Relaxed structures from a DFT study of C on Se's site in MoSe2 (P63/mmc)

They can include metastable forms and reference structures, such as a clean host or a free molecule. Learned potentials proposed many of the starting structures, and made any amorphous part.

A periodic cell (CMo18Se35), relaxed in r2SCAN+rVV10:
54
Lattice="9.916 0 0 4.958 8.5875 0 0 0 13.0926" pbc="T T T"
Se 1.659 0.952 1.606
Se 4.96 0.956 1.609
Se 8.26 0.952 1.606
Se 3.309 3.818 1.611
Se 6.609 3.819 1.611
Se 9.917 3.823 1.603
Se 4.959 6.677 1.612
Se 8.267 6.68 1.608
Se 11.569 6.68 1.606
Mo 3.301 1.904 3.267
Mo 6.608 1.904 3.266
Mo 9.912 1.905 3.254
Mo 4.954 4.766 3.273
Mo 8.261 4.766 3.267
Mo 11.564 4.767 3.266
Mo 6.608 7.628 3.267
Mo 9.913 7.63 3.267
Mo 13.217 7.629 3.267
Se 1.649 0.959 4.918
Se 4.96 0.958 4.923
Se 8.271 0.958 4.918
Se 3.304 3.815 4.926
Se 6.615 3.813 4.926
Se 9.918 3.811 4.922
Se 4.959 6.683 4.925
Se 8.266 6.679 4.925
Se 11.571 6.679 4.925
Se 3.255 1.904 8.144
Se 6.654 1.91 8.142
Se 8.284 4.731 8.139
Se 11.54 4.729 8.146
Se 4.959 4.77 8.118
Se 9.911 7.629 8.13
Se 6.585 7.67 8.139
Se 13.246 7.669 8.143
C 9.909 1.902 9.008
Mo 1.603 0.985 9.832
Mo 4.965 0.973 9.784
Mo 8.325 0.991 9.823
Mo 3.314 3.822 9.78
Mo 6.611 3.826 9.782
Mo 9.918 3.759 9.833
Mo 4.965 6.674 9.781
Mo 8.26 6.679 9.785
Mo 11.586 6.678 9.784
Se 3.315 1.914 11.444
Se 6.6 1.915 11.443
Se 4.957 4.768 11.45
Se 8.252 4.777 11.448
Se 11.579 4.775 11.443
Se 6.611 7.616 11.447
Se 9.912 7.627 11.424
Se 13.224 7.618 11.44
Se 9.917 1.905 11.611

A periodic cell (CMo18Se35, charge -1, atomic moments summing to 0.7 μB), relaxed in r2SCAN+rVV10:
54
Lattice="9.916 0 0 4.958 8.5875 0 0 0 13.0926" pbc="T T T"
Se 1.659 0.952 1.613
Se 4.96 0.955 1.617
Se 8.26 0.951 1.613
Se 3.309 3.817 1.619
Se 6.611 3.817 1.62
Se 9.918 3.822 1.61
Se 4.959 6.677 1.62
Se 8.266 6.679 1.616
Se 11.571 6.678 1.615
Mo 3.302 1.903 3.277
Mo 6.608 1.903 3.277
Mo 9.913 1.905 3.263
Mo 4.955 4.766 3.281
Mo 8.261 4.765 3.277
Mo 11.565 4.766 3.277
Mo 6.608 7.63 3.277
Mo 9.914 7.628 3.276
Mo 13.217 7.629 3.277
Se 1.649 0.958 4.931
Se 4.961 0.954 4.935
Se 8.272 0.958 4.93
Se 3.305 3.814 4.938
Se 6.614 3.814 4.937
Se 9.919 3.809 4.934
Se 4.959 6.683 4.936
Se 8.266 6.679 4.936
Se 11.571 6.678 4.938
Se 6.658 1.905 8.147
Se 4.957 4.768 8.127
Se 9.914 7.629 8.135
Se 3.256 1.899 8.152
Se 8.295 4.727 8.153
Se 11.535 4.729 8.154
Se 6.589 7.678 8.153
Se 13.244 7.674 8.152
C 9.91 1.903 8.907
Mo 1.563 1.012 9.833
Mo 4.968 0.954 9.793
Mo 8.36 1.011 9.828
Mo 9.921 3.706 9.835
Mo 3.315 3.822 9.79
Mo 6.61 3.825 9.79
Mo 4.965 6.673 9.792
Mo 8.272 6.686 9.793
Mo 11.573 6.687 9.793
Se 3.309 1.907 11.447
Se 6.607 1.911 11.448
Se 8.264 4.766 11.448
Se 11.57 4.769 11.446
Se 6.609 7.632 11.447
Se 9.915 7.629 11.441
Se 13.223 7.627 11.445
Se 4.957 4.766 11.456
Se 9.913 1.902 11.651

A periodic cell (CMo38Se75), relaxed in r2SCAN+rVV10:
114
Lattice="-11.5687 -8.5875 0 -13.2214 5.725 0 -6.6107 0 -13.0926" pbc="T T T"
Se -16.525 -7.634 -11.486
Se -24.791 -4.771 -11.476
Se -21.484 -4.77 -11.48
Se -18.18 -4.77 -11.485
Se -14.875 -4.771 -11.482
Se -26.442 -1.909 -11.482
Se -23.137 -1.91 -11.481
Se -19.831 -1.909 -11.481
Se -16.528 -1.909 -11.481
Se -13.223 -1.908 -11.479
Se -9.917 -1.908 -11.483
Se -24.79 0.955 -11.482
Se -21.484 0.954 -11.483
Se -18.18 0.956 -11.481
Se -14.877 0.952 -11.475
Se -11.566 0.953 -11.476
Se -8.267 0.953 -11.485
Se -19.834 3.817 -11.482
Se -16.528 3.817 -11.479
Mo -18.179 -6.679 -9.831
Mo -14.875 -6.68 -9.821
Mo -26.443 -3.816 -9.819
Mo -23.136 -3.817 -9.818
Mo -19.83 -3.817 -9.82
Mo -16.529 -3.819 -9.821
Mo -13.222 -3.817 -9.821
Mo -24.79 -0.953 -9.822
Mo -21.484 -0.954 -9.822
Mo -18.18 -0.953 -9.82
Mo -14.876 -0.956 -9.818
Mo -11.569 -0.955 -9.819
Mo -8.263 -0.951 -9.822
Mo -23.136 1.91 -9.823
Mo -19.833 1.91 -9.821
Mo -16.528 1.91 -9.818
Mo -13.221 1.907 -9.819
Mo -9.913 1.91 -9.818
Mo -18.181 4.773 -9.821
Se -16.533 -7.63 -8.162
Se -21.483 -4.771 -8.158
Se -18.18 -4.78 -8.161
Se -14.875 -4.772 -8.161
Se -11.569 -4.769 -8.163
Se -26.444 -1.907 -8.161
Se -23.138 -1.907 -8.162
Se -19.833 -1.909 -8.162
Se -16.53 -1.912 -8.161
Se -13.222 -1.909 -8.16
Se -9.914 -1.907 -8.162
Se -21.485 0.954 -8.162
Se -18.181 0.955 -8.161
Se -14.876 0.953 -8.159
Se -11.567 0.954 -8.16
Se -8.256 0.958 -8.16
Se -19.834 3.82 -8.161
Se -16.529 3.819 -8.16
Se -13.223 3.815 -8.16
Se -11.578 -6.674 -4.961
Se -23.141 -3.817 -4.96
Se -13.22 -3.814 -4.961
Se -9.907 -3.81 -4.962
Se -21.484 -0.966 -4.961
Se -18.178 -0.972 -4.957
Se -14.873 -0.961 -4.965
Se -11.55 -0.945 -4.957
Se -19.829 1.904 -4.96
Se -16.533 1.913 -4.962
Se -13.215 1.914 -4.964
Se -14.891 4.781 -4.957
Se -14.931 -6.675 -4.934
Se -19.806 -3.867 -4.934
Se -16.552 -3.87 -4.936
Se -8.231 -0.908 -4.936
Se -4.989 -0.909 -4.937
Se -9.863 1.914 -4.936
C -6.618 1.903 -4.062
Mo -13.232 -7.623 -3.296
Mo -21.493 -4.766 -3.29
Mo -14.867 -4.766 -3.289
Mo -11.567 -4.765 -3.303
Mo -8.26 -4.776 -3.303
Mo -23.144 -1.909 -3.303
Mo -19.836 -1.922 -3.297
Mo -16.522 -1.922 -3.298
Mo -13.213 -1.905 -3.304
Mo -9.901 -1.907 -3.295
Mo -6.609 -1.918 -3.29
Mo -18.179 0.944 -3.303
Mo -14.873 0.954 -3.309
Mo -11.562 0.966 -3.297
Mo -16.541 3.819 -3.297
Mo -13.229 3.822 -3.303
Mo -18.18 -4.83 -3.235
Mo -8.205 0.987 -3.241
Mo -5.012 0.983 -3.237
Se -14.862 -6.668 -1.624
Se -11.57 -6.672 -1.643
Se -23.152 -3.809 -1.636
Se -19.847 -3.809 -1.622
Se -16.51 -3.808 -1.623
Se -13.208 -3.806 -1.636
Se -9.909 -3.819 -1.643
Se -6.607 -3.833 -1.637
Se -21.489 -0.957 -1.643
Se -18.178 -0.966 -1.645
Se -14.868 -0.95 -1.647
Se -8.259 -0.969 -1.625
Se -4.96 -0.972 -1.623
Se -11.559 -0.947 -1.644
Se -16.526 1.903 -1.646
Se -13.226 1.913 -1.645
Se -9.927 1.919 -1.627
Se -14.883 4.776 -1.644
Se -6.609 1.91 -1.459

A periodic cell (CMo38Se75, charge -1, atomic moments summing to 0.7 μB), relaxed in r2SCAN+rVV10:
114
Lattice="-11.5687 -8.5875 0 -13.2214 5.725 0 -6.6107 0 -13.0926" pbc="T T T"
Se -16.524 -7.634 -11.486
Se -24.79 -4.77 -11.477
Se -21.485 -4.771 -11.481
Se -18.18 -4.77 -11.486
Se -14.875 -4.771 -11.482
Se -26.442 -1.909 -11.482
Se -23.137 -1.91 -11.481
Se -19.831 -1.909 -11.481
Se -16.528 -1.909 -11.482
Se -13.223 -1.907 -11.48
Se -9.917 -1.907 -11.481
Se -24.79 0.955 -11.482
Se -21.483 0.954 -11.482
Se -18.179 0.957 -11.48
Se -14.878 0.951 -11.478
Se -11.565 0.952 -11.477
Se -8.267 0.954 -11.484
Se -19.833 3.818 -11.481
Se -16.526 3.817 -11.481
Mo -18.179 -6.68 -9.831
Mo -14.876 -6.68 -9.822
Mo -26.443 -3.816 -9.82
Mo -23.136 -3.818 -9.818
Mo -19.831 -3.819 -9.821
Mo -16.53 -3.819 -9.822
Mo -13.223 -3.817 -9.821
Mo -24.79 -0.954 -9.822
Mo -21.484 -0.955 -9.822
Mo -18.18 -0.954 -9.821
Mo -14.876 -0.957 -9.819
Mo -11.569 -0.956 -9.819
Mo -8.264 -0.951 -9.821
Mo -23.137 1.909 -9.822
Mo -19.833 1.91 -9.821
Mo -16.528 1.91 -9.819
Mo -13.222 1.906 -9.822
Mo -9.913 1.909 -9.818
Mo -18.18 4.773 -9.822
Se -16.532 -7.63 -8.163
Se -21.482 -4.77 -8.158
Se -18.179 -4.78 -8.162
Se -14.876 -4.772 -8.162
Se -11.568 -4.769 -8.163
Se -26.443 -1.907 -8.161
Se -23.138 -1.907 -8.162
Se -19.832 -1.909 -8.162
Se -16.53 -1.912 -8.161
Se -13.223 -1.91 -8.159
Se -9.913 -1.907 -8.162
Se -21.484 0.954 -8.162
Se -18.18 0.955 -8.161
Se -14.875 0.953 -8.16
Se -11.567 0.954 -8.161
Se -8.255 0.959 -8.16
Se -19.833 3.82 -8.161
Se -16.528 3.82 -8.161
Se -13.222 3.814 -8.161
Se -11.593 -6.674 -4.957
Se -23.142 -3.821 -4.956
Se -13.238 -3.816 -4.956
Se -9.917 -3.804 -4.959
Se -21.492 -0.965 -4.959
Se -18.189 -0.966 -4.954
Se -14.889 -0.961 -4.96
Se -11.566 -0.946 -4.956
Se -19.841 1.917 -4.955
Se -16.545 1.921 -4.956
Se -13.224 1.913 -4.958
Se -14.897 4.782 -4.953
Se -14.953 -6.679 -4.933
Se -19.804 -3.873 -4.933
Se -16.573 -3.874 -4.933
Se -8.242 -0.89 -4.934
Se -5 -0.892 -4.932
Se -9.86 1.906 -4.934
C -6.624 1.91 -4.174
Mo -13.242 -7.627 -3.294
Mo -21.495 -4.768 -3.288
Mo -14.883 -4.767 -3.286
Mo -11.576 -4.763 -3.302
Mo -8.271 -4.773 -3.302
Mo -23.152 -1.908 -3.303
Mo -19.84 -1.917 -3.295
Mo -16.539 -1.915 -3.295
Mo -13.228 -1.905 -3.301
Mo -9.92 -1.899 -3.295
Mo -6.621 -1.906 -3.286
Mo -18.192 0.953 -3.299
Mo -14.885 0.957 -3.305
Mo -11.572 0.958 -3.296
Mo -16.544 3.828 -3.292
Mo -13.234 3.823 -3.3
Mo -18.188 -4.874 -3.237
Mo -8.177 1.013 -3.241
Mo -5.06 1.011 -3.238
Se -14.884 -6.671 -1.623
Se -11.582 -6.672 -1.644
Se -23.153 -3.812 -1.638
Se -19.848 -3.817 -1.623
Se -16.53 -3.814 -1.623
Se -13.225 -3.809 -1.638
Se -9.92 -3.812 -1.643
Se -6.622 -3.821 -1.636
Se -21.498 -0.957 -1.645
Se -18.19 -0.96 -1.642
Se -14.884 -0.952 -1.645
Se -8.272 -0.953 -1.624
Se -4.973 -0.954 -1.622
Se -11.573 -0.949 -1.642
Se -16.54 1.91 -1.644
Se -13.232 1.912 -1.645
Se -9.929 1.914 -1.626
Se -14.888 4.777 -1.64
Se -6.62 1.911 -1.423

A periodic cell (CMo18Se35), relaxed in HSE06:
54
Lattice="9.916 0 0 4.958 8.5875 0 0 0 13.0926" pbc="T T T"
Se 1.658 0.951 1.627
Se 4.959 0.954 1.63
Se 8.259 0.951 1.626
Se 3.308 3.818 1.632
Se 6.609 3.818 1.632
Se 9.916 3.822 1.627
Se 4.958 6.676 1.633
Se 8.265 6.679 1.631
Se 11.568 6.679 1.629
Mo 3.302 1.905 3.267
Mo 6.608 1.904 3.266
Mo 9.912 1.904 3.254
Mo 4.954 4.766 3.273
Mo 8.261 4.766 3.267
Mo 11.564 4.767 3.266
Mo 6.607 7.629 3.267
Mo 9.913 7.63 3.267
Mo 13.218 7.629 3.267
Se 1.648 0.958 4.897
Se 4.959 0.956 4.902
Se 8.27 0.957 4.898
Se 3.302 3.814 4.905
Se 6.614 3.813 4.905
Se 9.917 3.81 4.899
Se 4.957 6.682 4.905
Se 8.264 6.678 4.901
Se 11.57 6.678 4.902
Se 4.96 4.771 8.142
Se 3.256 1.905 8.168
Se 6.655 1.911 8.165
Se 8.285 4.731 8.16
Se 11.542 4.73 8.167
Se 9.912 7.63 8.151
Se 6.587 7.671 8.159
Se 13.247 7.669 8.163
C 9.911 1.903 9.028
Mo 1.602 0.985 9.832
Mo 4.964 0.972 9.784
Mo 8.326 0.99 9.823
Mo 3.313 3.822 9.78
Mo 6.611 3.826 9.782
Mo 9.918 3.758 9.833
Mo 4.965 6.675 9.781
Mo 8.26 6.678 9.785
Mo 11.586 6.678 9.784
Se 3.316 1.915 11.421
Se 6.602 1.916 11.42
Se 4.959 4.769 11.426
Se 8.253 4.777 11.427
Se 11.58 4.776 11.422
Se 6.612 7.617 11.427
Se 9.913 7.629 11.403
Se 13.225 7.619 11.42
Se 9.918 1.907 11.591

A periodic cell (CMo18Se35, charge -1, net moment 1 μB), relaxed in HSE06:
54
Lattice="9.916 0 0 4.958 8.5875 0 0 0 13.0926" pbc="T T T"
Se 1.658 0.951 1.634
Se 4.959 0.954 1.638
Se 8.258 0.95 1.634
Se 3.307 3.817 1.64
Se 6.61 3.816 1.641
Se 9.917 3.821 1.633
Se 4.958 6.676 1.64
Se 8.264 6.678 1.64
Se 11.571 6.677 1.639
Mo 3.302 1.903 3.277
Mo 6.608 1.904 3.277
Mo 9.914 1.904 3.263
Mo 4.955 4.766 3.281
Mo 8.261 4.765 3.277
Mo 11.566 4.766 3.277
Mo 6.607 7.63 3.277
Mo 9.915 7.628 3.276
Mo 13.218 7.629 3.277
Se 1.648 0.957 4.91
Se 4.959 0.953 4.914
Se 8.271 0.957 4.91
Se 3.303 3.813 4.917
Se 6.614 3.814 4.916
Se 9.918 3.808 4.911
Se 4.958 6.681 4.916
Se 8.264 6.678 4.913
Se 11.57 6.677 4.914
Se 3.257 1.9 8.175
Se 6.659 1.906 8.17
Se 8.296 4.728 8.174
Se 11.537 4.729 8.175
Se 4.958 4.77 8.15
Se 9.916 7.63 8.156
Se 6.59 7.679 8.174
Se 13.245 7.675 8.172
C 9.911 1.905 8.927
Mo 1.562 1.012 9.833
Mo 4.968 0.954 9.793
Mo 8.361 1.011 9.828
Mo 9.921 3.706 9.835
Mo 3.314 3.822 9.79
Mo 6.61 3.825 9.79
Mo 4.965 6.674 9.792
Mo 8.272 6.685 9.793
Mo 11.573 6.687 9.793
Se 3.31 1.908 11.423
Se 6.609 1.911 11.425
Se 4.958 4.768 11.432
Se 8.265 4.767 11.427
Se 11.571 4.77 11.425
Se 6.61 7.633 11.427
Se 9.916 7.631 11.42
Se 13.224 7.628 11.425
Se 9.914 1.904 11.631

A periodic cell (CMo18Se35), relaxed in DD-RSH-CAM:
54
Lattice="9.916 0 0 4.958 8.5875 0 0 0 13.0926" pbc="T T T"
Se 1.658 0.951 1.626
Se 4.959 0.954 1.629
Se 8.259 0.951 1.626
Se 3.308 3.818 1.631
Se 6.609 3.818 1.631
Se 9.916 3.822 1.626
Se 4.958 6.676 1.632
Se 8.265 6.679 1.63
Se 11.569 6.679 1.629
Mo 3.301 1.904 3.267
Mo 6.608 1.904 3.266
Mo 9.912 1.904 3.254
Mo 4.954 4.766 3.273
Mo 8.261 4.766 3.267
Mo 11.564 4.767 3.266
Mo 6.607 7.629 3.267
Mo 9.913 7.63 3.267
Mo 13.218 7.629 3.267
Se 1.648 0.958 4.898
Se 4.959 0.956 4.902
Se 8.27 0.957 4.899
Se 3.302 3.814 4.906
Se 6.614 3.813 4.905
Se 9.917 3.81 4.9
Se 4.958 6.682 4.905
Se 8.264 6.679 4.902
Se 11.571 6.678 4.903
Se 4.96 4.771 8.141
Se 3.256 1.904 8.167
Se 6.655 1.91 8.164
Se 8.285 4.731 8.16
Se 11.541 4.73 8.166
Se 9.912 7.63 8.151
Se 6.587 7.67 8.159
Se 13.247 7.669 8.162
C 9.911 1.903 9.028
Mo 1.602 0.985 9.832
Mo 4.965 0.972 9.784
Mo 8.326 0.99 9.823
Mo 3.313 3.822 9.78
Mo 6.611 3.826 9.782
Mo 9.918 3.759 9.833
Mo 4.965 6.675 9.781
Mo 8.26 6.678 9.785
Mo 11.586 6.678 9.784
Se 3.316 1.915 11.422
Se 6.602 1.916 11.42
Se 4.959 4.769 11.427
Se 8.253 4.777 11.428
Se 11.58 4.775 11.423
Se 6.612 7.617 11.428
Se 9.913 7.629 11.404
Se 13.225 7.618 11.421
Se 9.918 1.907 11.591

A periodic cell (CMo18Se35, charge -1, net moment 1 μB), relaxed in DD-RSH-CAM:
54
Lattice="9.916 0 0 4.958 8.5875 0 0 0 13.0926" pbc="T T T"
Se 1.658 0.951 1.633
Se 4.959 0.954 1.637
Se 8.258 0.95 1.633
Se 3.308 3.817 1.639
Se 6.61 3.817 1.64
Se 9.917 3.821 1.633
Se 4.958 6.676 1.64
Se 8.264 6.678 1.639
Se 11.571 6.678 1.638
Mo 3.302 1.903 3.277
Mo 6.608 1.903 3.277
Mo 9.913 1.904 3.263
Mo 4.955 4.766 3.281
Mo 8.261 4.765 3.277
Mo 11.565 4.766 3.277
Mo 6.607 7.63 3.277
Mo 9.914 7.628 3.276
Mo 13.218 7.629 3.277
Se 1.648 0.957 4.911
Se 4.96 0.953 4.915
Se 8.271 0.957 4.911
Se 3.303 3.814 4.918
Se 6.614 3.814 4.917
Se 9.918 3.808 4.911
Se 4.958 6.682 4.917
Se 8.264 6.678 4.914
Se 11.57 6.677 4.915
Se 4.958 4.769 8.15
Se 3.257 1.9 8.174
Se 6.659 1.906 8.17
Se 8.296 4.728 8.173
Se 11.536 4.729 8.174
Se 9.915 7.63 8.155
Se 6.59 7.678 8.173
Se 13.245 7.675 8.172
C 9.911 1.905 8.926
Mo 1.562 1.012 9.833
Mo 4.968 0.954 9.793
Mo 8.361 1.011 9.828
Mo 9.921 3.706 9.835
Mo 3.314 3.822 9.79
Mo 6.61 3.825 9.79
Mo 4.965 6.674 9.792
Mo 8.272 6.685 9.793
Mo 11.573 6.687 9.793
Se 3.309 1.908 11.424
Se 6.609 1.911 11.425
Se 4.958 4.767 11.433
Se 8.265 4.767 11.428
Se 11.571 4.77 11.425
Se 6.61 7.633 11.428
Se 9.916 7.631 11.421
Se 13.224 7.628 11.426
Se 9.914 1.903 11.632
